Crystal record: LaCN2I (P21/m)

LaCN2I was derived from LaCN2Cl (P21/m) by replacing Cl by I.

We optimised the atoms and lattice with plane-wave r2SCAN in our DFT code, keeping the symmetry. We then ran the hybrid HSE06 (VASP) on the result. For comparison we relaxed it with PBEsol (our DFT code).

Computing times, on virtual CPUs of a shared AMD EPYC server
Method | k-points | One run
r2SCAN (our DFT code) | 5×7×4 | 57 s on 1 CPU
PBEsol (our DFT code) | 5×7×4 | 45 s on 1 CPU
r2SCAN+rVV10 (our DFT code) | 5×7×4 | 39 s on 1 CPU
HSE06 (VASP) | 3×4×2 | not given
r2SCAN50 (our DFT code) | 3×4×2 | 2.2 min on 1 CPU
HSE06+BSE (VASP) | 5×6×4 | not given
One run is the wall time to compute the 10-atom cell from scratch, at fixed geometry with those k-points, plus any analysis of its bands, orbitals and charges, which differs between methods. The time of a method with +BSE in its name includes its semilocal bands and screening, but not the run whose gap it borrows.

Spin-orbit coupling is left out of the properties listed below, though the crystal holds I. The formation energy's elemental references include diamond-cubic C and the I2 molecule.

The crystal is monoclinic (P21/m). Its primitive cell in extended XYZ format, in Å:
10
Lattice="5.5046 0 0.063 0 4.1799 0 -1.3667 0 8.1425" pbc="T T T"
C 0.74 3.135 7.114
C 3.398 1.045 1.091
N -0.496 3.135 7.265
N 4.634 1.045 0.941
N 1.951 3.135 7.001
N 2.187 1.045 1.204
I 3.452 3.135 3.647
I 0.686 1.045 4.558
La 0.695 3.135 1.705
La 3.443 1.045 6.501

At 0 K, r2SCAN finds no imaginary vibration at the zone centre.

Band gap (eV): r2SCAN gives 2.44, HSE06 gives 3.17, PBEsol gives 2.00
Formation energy (eV/atom): r2SCAN gives −1.190, PBEsol gives −1.066
Volume per atom (Å³): r2SCAN gives 18.77, PBEsol gives 17.94
Mean static permittivity: r2SCAN gives 15.6, PBEsol gives 15.3
Bulk modulus (GPa): PBEsol gives 71

In r2SCAN the gap is direct; the valence edge is mainly I p; the conduction edge is mainly La d and La f. r2SCAN50 typically makes a semiconductor's gap 2.2 eV too wide. The hybrid r2SCAN50 in our DFT code disagrees on the band gap, giving 5.63 eV. LDA in the program GPAW has no result, as it didn't converge within the allowed steps. Excitons were added by the Bethe-Salpeter equation (HSE06+BSE, in VASP), on r2SCAN bands moved rigidly to the gap of HSE06. The equation's k-mesh and limited bands can put its refractive index 5% off, or 10% near the absorption edge. HSE06's gap is often 1 to 3 eV too narrow in a wide-gap crystal, and about 1 eV in a thin film, which puts the excitons too low by as much, and an index up to 15% too high. In HSE06+BSE, the mean refractive index at 589 nm is 2.48.